Orthorhombic KNa2MgH5 from first principles

The starting structure is a calculated one from the Alexandria database (agm005178330).

How was it computed?
We optimised the atoms and lattice with plane-wave r2SCAN in our DFT code, keeping the symmetry. We then ran the hybrid HSE06 (our DFT code) on the result. For comparison we relaxed it with PBEsol (our DFT code).

Computing times, on virtual CPUs of a shared AMD EPYC server
Method | k-points | One run
r2SCAN (our DFT code) | 7×7×7 | 29 s on 1 CPU
PBEsol (our DFT code) | 7×7×7 | 23 s on 1 CPU
r2SCAN+D4 (our DFT code) | 7×7×7 | 21 s on 1 CPU
TASK (GPAW) | 7×7×7 | not given
HSE06 (our DFT code) | 4×4×4 | 33 s on 1 CPU
PBE0-1/3 (our DFT code) | 4×4×4 | 43 s on 1 CPU
HSE06+BSE (VASP) | 7×7×7 | not given
One run is the wall time to compute the 9-atom cell from scratch, at fixed geometry with those k-points, plus any analysis of its bands, orbitals and charges, which differs between methods. The time of a method with +BSE in its name includes its semilocal bands and screening, but not the run whose gap it borrows.

Where are the atoms?
The crystal is orthorhombic (Immm). Its primitive cell in POSCAR format:
KNa2MgH5
1.0
-3.821 0 0
0 5.8757 0
1.9105 -2.9378 -5.5714
H Na Mg K
5 2 1 1
Direct
0 0.5 0
0.631 0.8629 0.262
0.369 0.1371 0.738
0.631 0.3991 0.262
0.369 0.6009 0.738
0.2161 0.7161 0.4323
0.7839 0.2839 0.5677
0.5 0.5 0
0 0 0

Na has 7 H at 2.32 to 2.53 Å; Mg has 6 H at 1.91 to 2.00 Å.

What does the calculation predict?
Property | r2SCAN | HSE06 | PBEsol
Band gap (eV) | 3.46 | 3.92 | 2.69
Formation energy (eV/atom) | −0.303 | n/a | −0.237
Volume per atom (Å³) | 13.90 | n/a | 13.81
Mean static permittivity | 8.8 | n/a | 9.7
Bulk modulus (GPa) | n/a | n/a | 27
Harmonic-mean electron mass (m_e) | 0.539 | n/a | 0.511

In r2SCAN the gap is indirect; the valence edge is mainly H s; the conduction edge is mainly Na s and Mg s. TASK in the program GPAW disagrees on the band gap, giving 5.63 eV. PBE0-1/3 typically makes a semiconductor's gap 1.1 eV too wide. The hybrid PBE0-1/3 in our DFT code disagrees on the band gap, giving 5.22 eV. Excitons were added by the Bethe-Salpeter equation (HSE06+BSE, in VASP), on r2SCAN bands moved rigidly to the gap of HSE06. In tests, such excitons' binding energies lay 10 to 90% above those of published calculations. The ions are held still. In a polar crystal their screening weakens the real binding, at times severalfold if it is well under 1 eV. The equation's k-mesh and limited bands can put its refractive index 5% off, or 10% near the absorption edge. HSE06's gap is often 1 to 3 eV too narrow in a wide-gap crystal, and about 1 eV in a thin film, which puts the excitons too low by as much, and an index up to 15% too high. In HSE06+BSE, the lowest direct exciton's binding energy is 0.90 eV and the mean refractive index at 589 nm is 2.03. The binding energy counts from the smallest direct gap, and that exciton is dark or weak. The cohesive energies that follow leave out zero-point motion and spin-orbit coupling. Auxiliary-field quantum Monte Carlo (AFQMC, in our DFT code with VASP) gives a cohesive energy of 2.13 ± 0.05 eV/atom at the r2SCAN geometry, while PBEsol gives 2.07, r2SCAN gives 2.11, Hartree-Fock gives 1.53 and the RPA on Hartree-Fock's orbitals gives 2.00.

What is known of its stability?
At 0 K, r2SCAN finds no imaginary vibration at the zone centre.